TiIrGe (P63/mmc)

The starting structure is a calculated one from the Alexandria database (agm002358440).

Method
The geometry is from r2SCAN (our DFT code, 500 eV cutoff) under symmetry constraints. Values from PBEsol (our DFT code) follow a separate relaxation.

Computing times, on virtual CPUs of a shared AMD EPYC server
Method | k-points | One run
r2SCAN (our DFT code) | 10×10×7 | 26 s on 1 CPU
r2SCAN (VASP) | 10×10×7 | not given
PBEsol (our DFT code) | 10×10×7 | 18 s on 1 CPU
r2SCAN+D3(BJ)+SOC (our DFT code) | 10×10×7 | 50 s on 1 CPU
SCAN+rVV10 (VASP) | 10×10×7 | not given
HSE06 (our DFT code) | 8×8×6 | 42 s on 4 CPUs
PBEsol+DMFT (w2dynamics) | 14×14×10 | not given
One run is the wall time to compute the 6-atom cell from scratch, at fixed geometry with those k-points, plus any analysis of its bands, orbitals and charges, which differs between methods. DMFT's k-points and times are for primitive cells, which can have fewer atoms, and one run covers its bands and all the iterations of its loop.

The plasma energy is the unscreened one, from the bands' slopes on the Fermi surface, which was sampled on a fine grid of its own, and not on the k-mesh. It is not the plasmon's energy, which is shifted by transitions between bands. Among metals that have been measured, Drude fits to optical data mostly come within 10% of such values for simple and noble metals. They are up to about 40% lower for transition metals and their compounds, and lower still for strongly correlated ones. The mean over directions is a root mean square, and can be far from the value in any one direction: here the values in the basal plane and along c differ by a factor of up to 1.9. Spin-orbit coupling can matter with Ir: in tests on metals with 5d elements, it lowered the plasma energy by 5% typically and 17% at most. The product ρλ of resistivity and mean free path follows from the Fermi surface alone, which was sampled on a fine grid of its own, and not on the k-mesh. It assumes one mean free path λ for all electrons, and gives neither ρ nor λ by itself. The smaller it is, the less resistivity a thin film's or wire's surfaces add. As a guide to real films it is rough: among metals that have been measured, fits to resistivity against thickness match it for some, and are larger for most, at times tenfold. The mean over directions is a harmonic one, and can be far from the value in any one direction: here the values in the basal plane and along c differ by a factor of up to 3.9. Spin-orbit coupling can matter with Ir: in tests on W and Pt, it raised ρλ by 10 to 25%.

Structure
data_TiIrGe
_symmetry_space_group_name_H-M 'P63/mmc'
_symmetry_Int_Tables_number 194
_cell_length_a 4.334
_cell_length_b 4.334
_cell_length_c 5.472
_cell_angle_alpha 90
_cell_angle_beta 90
_cell_angle_gamma 120
loop_
_atom_site_label
_atom_site_fract_x
_atom_site_fract_y
_atom_site_fract_z
Ti1 0 0 0
Ge1 0.6667 0.3333 0.25
Ir1 0.3333 0.6667 0.25

Properties
Property | Method and value
Formation energy (eV/atom) | r2SCAN gives −0.716, PBEsol gives −0.711
Volume per atom (Å³) | r2SCAN gives 14.83, PBEsol gives 14.59
Drude plasma energy (mean over directions), in eV | r2SCAN gives 6.04, PBEsol gives 5.94
Resistivity times mean free path, ρλ (mean over directions), in 10⁻¹⁶ Ω m² | r2SCAN gives 8.74, PBEsol gives 8.52

It has no band gap in r2SCAN, and the states at the Fermi level are mainly Ti d and Ir d. It has none in HSE06 either. Dynamical mean-field theory (PBEsol+DMFT in w2dynamics; U = 3.7 eV and J = 0.57 eV on Ti d) describes the paramagnet at 600 K. Such results depend on U and J. The paramagnet is a Fermi liquid. It has a mass enhancement of 1.1 and no large unscreened d moment.

Stability
At 0 K, PBEsol finds no imaginary vibration in a supercell of 192 atoms.